Y3TiN4 (Pm-3m)

This crystal was derived from ScN (Fm-3m) by replacing 75% of the Sc by Ga in an ordered pattern, then replacing Sc by Ti, then replacing Ga by Y.

How was it computed?
Quantum ESPRESSO relaxed the cell in PBE, with GBRV 1.5 ultrasoft PBE pseudopotentials, cutoffs of 50 Ry for the orbitals and 400 Ry for the density, and Gaussian smearing of 0.1 eV. A copy was also relaxed with the machine-learned potential SevenNet-l3i5 and PBEsol (VASP).

Computing times, on virtual CPUs of a shared server
Method | k-points | One run
PBE (Quantum ESPRESSO) | 10×10×10 | 3.1 min on 2 CPUs
PBEsol (VASP) | 10×10×10 | not given
SCAN (VASP) | 10×10×10 | not given
SevenNet-l3i5 | n/a | under 1 s on 1 CPU
One run is the wall time to compute the 8-atom cell from scratch, at fixed geometry with those k-points, plus any analysis of its bands, orbitals and charges, which differs between methods.

A machine-learned potential finds that this structure, once disturbed, distorts and gains at least 39 meV per atom. The density of states is a broadened average over interpolated bands, and can be 20% or more from the value at the Fermi level itself.

Where are the atoms?
The crystal is cubic (Pm-3m). Its primitive cell in POSCAR format:
Y3TiN4
1.0
4.7595 0 0
0 4.7595 0
0 0 4.7595
N Y Ti
4 3 1
Direct
0.5 0.5 0.5
0.5 0 0
0 0 0.5
0 0.5 0
0 0 0
0 0.5 0.5
0.5 0.5 0
0.5 0 0.5

What is known of its stability?
At 0 K, SevenNet-l3i5 finds it unstable, with imaginary vibration at the zone centre (down to 333i cm⁻¹).

What does the calculation predict?
Property | PBE | SevenNet-l3i5 | PBEsol
Formation energy (eV/atom) | −1.559 | −1.538 | n/a
Volume per atom (Å³) | 13.48 | 13.61 | 13.05
Bulk modulus (GPa) | n/a | 190 | n/a
Density of states at E_F (states/eV per atom) | 0.22 | n/a | 0.21

It has no band gap in PBE, and the states at the Fermi level are mainly Ti d and N p.